Crystal record: Al2InF9 (P-3m1)

This crystal was modelled from AlF3 (Pm-3m) by replacing 33.3% of the Al by In in an ordered pattern.

How was it computed?
PBEsol: plane-wave DFT (VASP), gave the structure
HSE06@PBE: hybrid DFT (GPAW), at the PBEsol geometry
PET-MAD-S 1.6: machine-learned potential, relaxed for itself

Computing times, on virtual CPUs of a shared server
Method | k-points | One run
PBEsol (VASP) | 6×6×4 | not given
LAK (VASP) | 6×6×4 | not given
HSE06@PBE (GPAW) | 3×3×3 | 3.4 min on 2 CPUs
PET-MAD-S 1.6 | n/a | under 1 s on 1 CPU
One run is the wall time to compute the 12-atom cell from scratch, at fixed geometry with those k-points, plus any analysis of its bands, orbitals and charges, which differs between methods.

Where are the atoms?
The crystal is trigonal (P-3m1). Its primitive cell in extended XYZ format, in Å:
12
Lattice="-3.7613 3.7613 0 3.7613 0 -3.7613 -3.8414 -3.8414 -3.8414" pbc="T T T"
F 1.706 -0.067 -3.828
F -1.921 -0.04 -3.801
F -5.548 -0.013 -3.774
F -0.067 1.706 -3.828
F -0.04 -1.921 -3.801
F -3.774 -1.786 -3.774
F -3.774 -0.013 -5.548
F -0.067 -0.067 -2.055
F -3.801 -0.04 -1.921
In 0 0 0
Al -0.094 -0.094 -3.855
Al -3.747 0.014 -3.747

Al has 6 F at 1.80 to 1.83 Å; In has 6 F at 2.06 Å.

What does the calculation predict?
Property | Method and value
Band gap (eV) | PBEsol gives 5.39, HSE06@PBE gives 7.88
Formation energy (eV/atom) | PBEsol gives −3.199, PET-MAD-S 1.6 gives −3.497
Volume per atom (Å³) | PBEsol gives 13.59, PET-MAD-S 1.6 gives 13.50
Mean static permittivity | PBEsol gives 6.6
Bulk modulus (GPa) | PBEsol gives 115, PET-MAD-S 1.6 gives 118
Harmonic-mean electron mass (m_e) | PBEsol gives 0.615

In PBEsol the gap is indirect; the valence edge is mainly F p; the conduction edge is mainly In s and F s.

What is known of its stability?
At 0 K, PBEsol finds it unstable, with imaginary vibration at the zone centre (down to 37i cm⁻¹).